Relaxed structures: YScIn2N4

In YScIn2N4, every In atom was replaced by Al or Ga. Each began in the structure of YScIn2N4, and the atoms and the lattice relaxed within its symmetry.

YScIn2N4 (P4mm), relaxed in AM05 (VASP):
{"group": "P4mm", "cell": {"a": 3.319, "c": 9.23}, "sites": [["In", "1a", 0, 0, 0.5066], ["In", "1b", 0.5, 0.5, 0.7545], ["N", "1a", 0, 0, 0.2371], ["N", "1a", 0, 0, 0.7519], ["N", "1b", 0.5, 0.5, 0.508], ["N", "1b", 0.5, 0.5, 0.9979], ["Sc", "1a", 0, 0, 0.9944], ["Y", "1b", 0.5, 0.5, 0.2496]]}

YScIn2N4 (P4mm), relaxed in r2SCAN+D3(BJ)-ATM (our DFT code):
{"group": "P4mm", "cell": {"a": 3.326, "c": 9.248}, "sites": [["In", "1a", 0, 0, 0.507], ["In", "1b", 0.5, 0.5, 0.754], ["N", "1a", 0, 0, 0.2385], ["N", "1a", 0, 0, 0.752], ["N", "1b", 0.5, 0.5, 0.5087], ["N", "1b", 0.5, 0.5, 0.9966], ["Sc", "1a", 0, 0, 0.9935], ["Y", "1b", 0.5, 0.5, 0.2497]]}

YScIn2N4 (P4mm), relaxed in TM (VASP):
{"group": "P4mm", "cell": {"a": 3.333, "c": 9.285}, "sites": [["In", "1a", 0, 0, 0.5063], ["In", "1b", 0.5, 0.5, 0.7536], ["N", "1a", 0, 0, 0.2386], ["N", "1a", 0, 0, 0.7517], ["N", "1b", 0.5, 0.5, 0.5079], ["N", "1b", 0.5, 0.5, 0.9975], ["Sc", "1a", 0, 0, 0.9941], ["Y", "1b", 0.5, 0.5, 0.2503]]}

YScIn2N4 (P4mm), relaxed in LC-ωPBE (our DFT code):
{"group": "P4mm", "cell": {"a": 3.305, "c": 9.154}, "sites": [["In", "1a", 0, 0, 0.5067], ["In", "1b", 0.5, 0.5, 0.7526], ["N", "1a", 0, 0, 0.2428], ["N", "1a", 0, 0, 0.7513], ["N", "1b", 0.5, 0.5, 0.5097], ["N", "1b", 0.5, 0.5, 0.9949], ["Sc", "1a", 0, 0, 0.9914], ["Y", "1b", 0.5, 0.5, 0.2507]]}

YScAl2N4 (P4mm), unstable to distortion according to a learned potential, relaxed in HSE06 (our DFT code):
{"group": "P4mm", "cell": {"a": 3.202, "c": 8.548}, "sites": [["Al", "1a", 0, 0, 0.5135], ["Al", "1b", 0.5, 0.5, 0.7429], ["N", "1a", 0, 0, 0.272], ["N", "1a", 0, 0, 0.7364], ["N", "1b", 0.5, 0.5, 0.5247], ["N", "1b", 0.5, 0.5, 0.9751], ["Sc", "1a", 0, 0, 0.9742], ["Y", "1b", 0.5, 0.5, 0.2612]]}

YScAl2N4 (P4mm), unstable to distortion according to a learned potential, relaxed in r2SCAN+D3(BJ)-ATM (our DFT code):
{"group": "P4mm", "cell": {"a": 3.204, "c": 8.547}, "sites": [["Al", "1a", 0, 0, 0.5132], ["Al", "1b", 0.5, 0.5, 0.7431], ["N", "1a", 0, 0, 0.2729], ["N", "1a", 0, 0, 0.7363], ["N", "1b", 0.5, 0.5, 0.525], ["N", "1b", 0.5, 0.5, 0.975], ["Sc", "1a", 0, 0, 0.9743], ["Y", "1b", 0.5, 0.5, 0.2603]]}

YScAl2N4 (P4mm), unstable to distortion according to a learned potential, relaxed in TM (VASP):
{"group": "P4mm", "cell": {"a": 3.211, "c": 8.557}, "sites": [["Al", "1a", 0, 0, 0.5125], ["Al", "1b", 0.5, 0.5, 0.7441], ["N", "1a", 0, 0, 0.2695], ["N", "1a", 0, 0, 0.7357], ["N", "1b", 0.5, 0.5, 0.5246], ["N", "1b", 0.5, 0.5, 0.9763], ["Sc", "1a", 0, 0, 0.9768], ["Y", "1b", 0.5, 0.5, 0.2606]]}

YScAl2N4 (P4mm), unstable to distortion according to a learned potential, relaxed in LC-ωPBE (our DFT code):
{"group": "P4mm", "cell": {"a": 3.189, "c": 8.533}, "sites": [["Al", "1a", 0, 0, 0.5139], ["Al", "1b", 0.5, 0.5, 0.7426], ["N", "1a", 0, 0, 0.2717], ["N", "1a", 0, 0, 0.7367], ["N", "1b", 0.5, 0.5, 0.5245], ["N", "1b", 0.5, 0.5, 0.975], ["Sc", "1a", 0, 0, 0.9743], ["Y", "1b", 0.5, 0.5, 0.2613]]}

YScGa2N4 (P4mm), unstable to distortion according to a learned potential, relaxed in HSE06 (our DFT code):
{"group": "P4mm", "cell": {"a": 3.272, "c": 8.554}, "sites": [["Ga", "1a", 0, 0, 0.5116], ["Ga", "1b", 0.5, 0.5, 0.7474], ["N", "1a", 0, 0, 0.259], ["N", "1a", 0, 0, 0.7386], ["N", "1b", 0.5, 0.5, 0.5233], ["N", "1b", 0.5, 0.5, 0.9814], ["Sc", "1a", 0, 0, 0.9773], ["Y", "1b", 0.5, 0.5, 0.2613]]}

YScGa2N4 (P4mm), unstable to distortion according to a learned potential, relaxed in AM05 (VASP):
{"group": "P4mm", "cell": {"a": 3.266, "c": 8.532}, "sites": [["Ga", "1a", 0, 0, 0.5106], ["Ga", "1b", 0.5, 0.5, 0.7488], ["N", "1a", 0, 0, 0.2561], ["N", "1a", 0, 0, 0.7383], ["N", "1b", 0.5, 0.5, 0.5234], ["N", "1b", 0.5, 0.5, 0.983], ["Sc", "1a", 0, 0, 0.9789], ["Y", "1b", 0.5, 0.5, 0.261]]}

YScGa2N4 (P4mm), unstable to distortion according to a learned potential, relaxed in r2SCAN+D3(BJ)-ATM (our DFT code):
{"group": "P4mm", "cell": {"a": 3.273, "c": 8.553}, "sites": [["Ga", "1a", 0, 0, 0.5115], ["Ga", "1b", 0.5, 0.5, 0.748], ["N", "1a", 0, 0, 0.258], ["N", "1a", 0, 0, 0.7384], ["N", "1b", 0.5, 0.5, 0.5238], ["N", "1b", 0.5, 0.5, 0.9816], ["Sc", "1a", 0, 0, 0.9777], ["Y", "1b", 0.5, 0.5, 0.261]]}

YScGa2N4 (P4mm), unstable to distortion according to a learned potential, relaxed in LC-ωPBE (our DFT code):
{"group": "P4mm", "cell": {"a": 3.257, "c": 8.488}, "sites": [["Ga", "1a", 0, 0, 0.5113], ["Ga", "1b", 0.5, 0.5, 0.7466], ["N", "1a", 0, 0, 0.2626], ["N", "1a", 0, 0, 0.7379], ["N", "1b", 0.5, 0.5, 0.5239], ["N", "1b", 0.5, 0.5, 0.98], ["Sc", "1a", 0, 0, 0.9756], ["Y", "1b", 0.5, 0.5, 0.262]]}

YScGa2N4 (P4mm), held on the lattice of YScIn2N4, relaxed in HSE06 (our DFT code):
{"group": "P4mm", "cell": {"a": 3.326, "c": 9.228}, "sites": [["Ga", "1a", 0, 0, 0.535], ["Ga", "1b", 0.5, 0.5, 0.7518], ["N", "1a", 0, 0, 0.2325], ["N", "1a", 0, 0, 0.7428], ["N", "1b", 0.5, 0.5, 0.5268], ["N", "1b", 0.5, 0.5, 0.9726], ["Sc", "1a", 0, 0, 0.9799], ["Y", "1b", 0.5, 0.5, 0.2586]]}

YScGa2N4 (P4mm), held on the lattice of YScIn2N4, relaxed in r2SCAN+D3(BJ)-ATM (our DFT code):
{"group": "P4mm", "cell": {"a": 3.326, "c": 9.248}, "sites": [["Ga", "1a", 0, 0, 0.5357], ["Ga", "1b", 0.5, 0.5, 0.7529], ["N", "1a", 0, 0, 0.2291], ["N", "1a", 0, 0, 0.7429], ["N", "1b", 0.5, 0.5, 0.527], ["N", "1b", 0.5, 0.5, 0.973], ["Sc", "1a", 0, 0, 0.981], ["Y", "1b", 0.5, 0.5, 0.2583]]}

YScGa2N4 (P4mm), held on the lattice of YScIn2N4, relaxed in LC-ωPBE (our DFT code) (doubtful: this method may have relaxed the cell to another structure than the given one):
{"group": "P4mm", "cell": {"a": 3.306, "c": 9.152}, "sites": [["Ga", "1a", 0, 0, 0.5173], ["Ga", "1b", 0.5, 0.5, 0.7383], ["N", "1a", 0, 0, 0.2899], ["N", "1a", 0, 0, 0.7318], ["N", "1b", 0.5, 0.5, 0.5295], ["N", "1b", 0.5, 0.5, 0.963], ["Sc", "1a", 0, 0, 0.9509], ["Y", "1b", 0.5, 0.5, 0.2792]]}
